Relaxed structures: Pb3SnS4

The amount of Bi in Pb3SnS4 was varied, by putting it in place of one S atom (next to 2 Pb and 4 Sn) in cells of 32, 16 and 8 atoms. In each cell the atoms and the lattice relaxed.

Pb3SnS4 (P4/mmm), relaxed in PW91 (ABINIT):
{"group": "P4/mmm", "cell": {"a": 4.215, "c": 11.962}, "sites": [["Pb", "1b", 0, 0, 0.5], ["Pb", "2h", 0.5, 0.5, 0.2483], ["S", "1c", 0.5, 0.5, 0], ["S", "1d", 0.5, 0.5, 0.5], ["S", "2g", 0, 0, 0.2456], ["Sn", "1a", 0, 0, 0]]}

Pb3SnS4 (P4/mmm), relaxed in MS2 (GPAW):
{"group": "P4/mmm", "cell": {"a": 4.167, "c": 11.824}, "sites": [["Pb", "1b", 0, 0, 0.5], ["Pb", "2h", 0.5, 0.5, 0.2487], ["S", "1c", 0.5, 0.5, 0], ["S", "1d", 0.5, 0.5, 0.5], ["S", "2g", 0, 0, 0.2455], ["Sn", "1a", 0, 0, 0]]}

Bi substituting for S (next to 2 Pb and 4 Sn) in Pb3SnS4 (P4/mmm), 6.25% Bi, relaxed in r2SCAN (VASP):
{"group": "I4/mmm", "cell": {"a": 8.42, "c": 23.964}, "sites": [["Bi", "2b", 0, 0, 0.5], ["Pb", "4e", 0, 0, 0.1258], ["Pb", "4e", 0, 0, 0.3703], ["Pb", "8f", 0.25, 0.25, 0.25], ["Pb", "8g", 0, 0.5, 0.1239], ["S", "2a", 0, 0, 0], ["S", "4c", 0, 0.5, 0], ["S", "4d", 0, 0.5, 0.25], ["S", "4e", 0, 0, 0.245], ["S", "16m", 0.2494, 0.2494, 0.123], ["Sn", "8h", 0.2418, 0.2418, 0]]}

Bi substituting for S (next to 2 Pb and 4 Sn) in Pb3SnS4 (P4/mmm), 6.25% Bi, relaxed in PBEsol (VASP):
{"group": "I4/mmm", "cell": {"a": 8.322, "c": 23.673}, "sites": [["Bi", "2b", 0, 0, 0.5], ["Pb", "4e", 0, 0, 0.1255], ["Pb", "4e", 0, 0, 0.3697], ["Pb", "8f", 0.25, 0.25, 0.25], ["Pb", "8g", 0, 0.5, 0.124], ["S", "2a", 0, 0, 0], ["S", "4c", 0, 0.5, 0], ["S", "4d", 0, 0.5, 0.25], ["S", "4e", 0, 0, 0.2452], ["S", "16m", 0.2495, 0.2495, 0.123], ["Sn", "8h", 0.2412, 0.2412, 0]]}

Bi substituting for S (next to 2 Pb and 4 Sn) in Pb3SnS4 (P4/mmm), 6.25% Bi, relaxed in PBE (CP2K):
{"group": "I4/mmm", "cell": {"a": 8.48, "c": 24.128}, "sites": [["Bi", "2b", 0, 0, 0.5], ["Pb", "4e", 0, 0, 0.1263], ["Pb", "4e", 0, 0, 0.3704], ["Pb", "8f", 0.25, 0.25, 0.25], ["Pb", "8g", 0, 0.5, 0.1242], ["S", "2a", 0, 0, 0], ["S", "4c", 0, 0.5, 0], ["S", "4d", 0, 0.5, 0.25], ["S", "4e", 0, 0, 0.2455], ["S", "16m", 0.2494, 0.2494, 0.1234], ["Sn", "8h", 0.2417, 0.2417, 0]]}

Bi substituting for S (next to 2 Pb and 4 Sn) in Pb3SnS4 (P4/mmm), 12.5% Bi, relaxed in r2SCAN (VASP):
{"group": "I4/mmm", "cell": {"a": 5.998, "c": 24.13}, "sites": [["Bi", "2a", 0, 0, 0], ["Pb", "4d", 0, 0.5, 0.25], ["Pb", "4e", 0, 0, 0.1324], ["Pb", "4e", 0, 0, 0.3773], ["S", "2b", 0, 0, 0.5], ["S", "4e", 0, 0, 0.2557], ["S", "8g", 0, 0.5, 0.1234], ["Sn", "4c", 0, 0.5, 0]]}

Bi substituting for S (next to 2 Pb and 4 Sn) in Pb3SnS4 (P4/mmm), 12.5% Bi, relaxed in PBEsol (VASP):
{"group": "I4/mmm", "cell": {"a": 5.933, "c": 23.825}, "sites": [["Bi", "2a", 0, 0, 0], ["Pb", "4d", 0, 0.5, 0.25], ["Pb", "4e", 0, 0, 0.1329], ["Pb", "4e", 0, 0, 0.3775], ["S", "2b", 0, 0, 0.5], ["S", "4e", 0, 0, 0.2557], ["S", "8g", 0, 0.5, 0.1233], ["Sn", "4c", 0, 0.5, 0]]}

Bi substituting for S (next to 2 Pb and 4 Sn) in Pb3SnS4 (P4/mmm), 12.5% Bi, relaxed in PBE (CP2K):
{"group": "I4/mmm", "cell": {"a": 6.043, "c": 24.273}, "sites": [["Bi", "2a", 0, 0, 0], ["Pb", "4d", 0, 0.5, 0.25], ["Pb", "4e", 0, 0, 0.1324], ["Pb", "4e", 0, 0, 0.3769], ["S", "2b", 0, 0, 0.5], ["S", "4e", 0, 0, 0.2553], ["S", "8g", 0, 0.5, 0.1238], ["Sn", "4c", 0, 0.5, 0]]}

Bi substituting for S (next to 2 Pb and 4 Sn) in Pb3SnS4 (P4/mmm), 25% Bi, relaxed in r2SCAN (VASP):
8
Lattice="4.2613 0 0 0 4.2613 0 0 0 12.3317" pbc="T T T"
Sn 0 0 0
Bi 2.131 2.131 0
S 0 0 3.096
Pb 2.131 2.131 3.228
Pb 0 0 6.166
S 2.131 2.131 6.166
Pb 2.131 2.131 9.104
S 0 0 9.235

Bi substituting for S (next to 2 Pb and 4 Sn) in Pb3SnS4 (P4/mmm), 25% Bi, relaxed in PBEsol (VASP):
8
Lattice="4.2153 0 0 0 4.2153 0 0 0 12.1674" pbc="T T T"
Sn 0 0 0
Bi 2.108 2.108 0
S 0 0 3.039
Pb 2.108 2.108 3.194
Pb 0 0 6.084
S 2.108 2.108 6.084
Pb 2.108 2.108 8.974
S 0 0 9.128

Bi substituting for S (next to 2 Pb and 4 Sn) in Pb3SnS4 (P4/mmm), 25% Bi, relaxed in PW91 (ABINIT):
8
Lattice="4.2843 0 0 0 4.2843 0 0 0 12.408" pbc="T T T"
Sn 0 0 0
Bi 2.142 2.142 0
S 0 0 3.111
Pb 2.142 2.142 3.262
Pb 0 0 6.204
S 2.142 2.142 6.204
Pb 2.142 2.142 9.146
S 0 0 9.297

Bi substituting for S (next to 2 Pb and 4 Sn) in Pb3SnS4 (P4/mmm), 25% Bi, relaxed in MS2 (GPAW):
8
Lattice="4.2268 0 0 0 4.2268 0 0 0 12.2016" pbc="T T T"
Sn 0 0 0
Bi 2.113 2.113 0
S 0 0 3.051
Pb 2.113 2.113 3.183
Pb 0 0 6.101
S 2.113 2.113 6.101
Pb 2.113 2.113 9.018
S 0 0 9.15

Bi substituting for S (next to 2 Pb and 4 Sn) in Pb3SnS4 (P4/mmm), 25% Bi, relaxed in PBE (CP2K):
8
Lattice="4.2968 0 0 0 4.2968 0 0 0 12.3933" pbc="T T T"
Sn 0 0 0
Bi 2.148 2.148 0
S 0 0 3.105
Pb 2.148 2.148 3.244
Pb 0 0 6.197
S 2.148 2.148 6.197
Pb 2.148 2.148 9.149
S 0 0 9.289
